Relaxed structures: CeAgSb2

In CeAgSb2, every Ce atom was replaced by Y or La. Each began in the structure of CeAgSb2, and the atoms and the lattice relaxed within its symmetry.

YAgSb2 (P4/nmm), relaxed in PBE (CP2K):
{"group": "P4/nmm", "origin": 2, "cell": {"a": 4.35, "c": 10.585}, "sites": [["Ag", "2b", 0.25, 0.75, 0.5], ["Sb", "2a", 0.25, 0.75, 0], ["Sb", "2c", 0.25, 0.25, 0.3144], ["Y", "2c", 0.25, 0.25, 0.7644]]}

LaAgSb2 (P4/nmm), relaxed in PBE (CP2K):
{"group": "P4/nmm", "origin": 2, "cell": {"a": 4.463, "c": 10.964}, "sites": [["Ag", "2b", 0.25, 0.75, 0.5], ["La", "2c", 0.25, 0.25, 0.7606], ["Sb", "2a", 0.25, 0.75, 0], ["Sb", "2c", 0.25, 0.25, 0.3277]]}
